Computed properties of Co4As2P2SeS3 (P1)

Co4As2P2SeS3 was built from CoPS (P213) by replacing 25% of the S by Se in an ordered pattern, then replacing 50% of the P by As in an ordered pattern.

Our DFT code relaxed the cell in HSE06, with our DFT code's soft PAW datasets, plane waves to 420 eV, Gaussian smearing of 0.02 eV, and energies, forces and stresses corrected to twice the k-points along each axis by r2SCAN's change. That geometry also served for G0W0@HSE06 (VASP).

Computing times, on virtual CPUs of a shared AMD EPYC server
Method | k-points | One run
HSE06 (our DFT code) | 3×3×3 | 2 min on 1 CPU
r2SCAN (our DFT code) | 5×5×5 | 2.5 min on 1 CPU
mBJ (VASP) | 5×5×5 | not given
TASK (VASP) | 5×5×5 | not given
PBE0-1/3 (our DFT code) | 3×3×3 | 2.2 min on 1 CPU
G0W0@HSE06 (VASP) | 3×3×3 | not given
evGW0@PBEsol (VASP) | 3×3×3 | not given
One run is the wall time to compute the 12-atom cell from scratch, at fixed geometry with those k-points, plus any analysis of its bands, orbitals and charges, which differs between methods. Semilocal runs correct the energies, forces and stresses of HSE06 (our DFT code) and PBE0-1/3 (our DFT code) for a coarse k-mesh, and a single run's time leaves them out.

The G0W0@HSE06 k-mesh misses a band edge, which was reached by a step of 0.33 eV along the r2SCAN bands. The properties listed below are for a state with no moment on Co. The formation energy's elemental references include orthorhombic P and the S8 molecule. The HSE06 k-mesh is coarse, which can put its gap about 0.05 eV off.

The crystal is triclinic (P1). Its primitive cell in POSCAR format:
Co4As2P2SeS3
1.0
0 -3.1748 4.5064
-3.8941 -3.1827 -2.2587
3.8953 -3.1837 -2.2594
P As Se S Co
2 2 1 3 4
Direct
0.8713 0.8704 0.8719
0.3636 0.6376 0.1332
0.633 0.1296 0.3669
0.1307 0.3681 0.6332
0.6332 0.6322 0.6354
0.8685 0.3674 0.1296
0.137 0.8638 0.3605
0.3687 0.1326 0.8704
0.2471 0.2533 0.2414
0.2449 0.7589 0.757
0.749 0.2409 0.7609
0.753 0.7452 0.2395

Property | Method and value
Band gap (eV) | HSE06 gives 1.81, G0W0@HSE06 gives 2.25
Formation energy (eV/atom) | HSE06 gives −0.509
Volume per atom (Å³) | HSE06 gives 13.97

In HSE06 the gap is indirect. The self-consistent evGW0@PBEsol in the program VASP gives a band gap of 1.42 eV. PBEsol in our DFT code disagrees on the band gap, giving 0.89 eV. LDA in the program GPAW disagrees on the band gap, giving 0.90 eV.

At 0 K, HSE06 finds no imaginary vibration at the zone centre. Its HSE06 energy of mixing from Co4P4SeS3 and Co4As4SeS3 in the R3 structure is +4 meV/atom.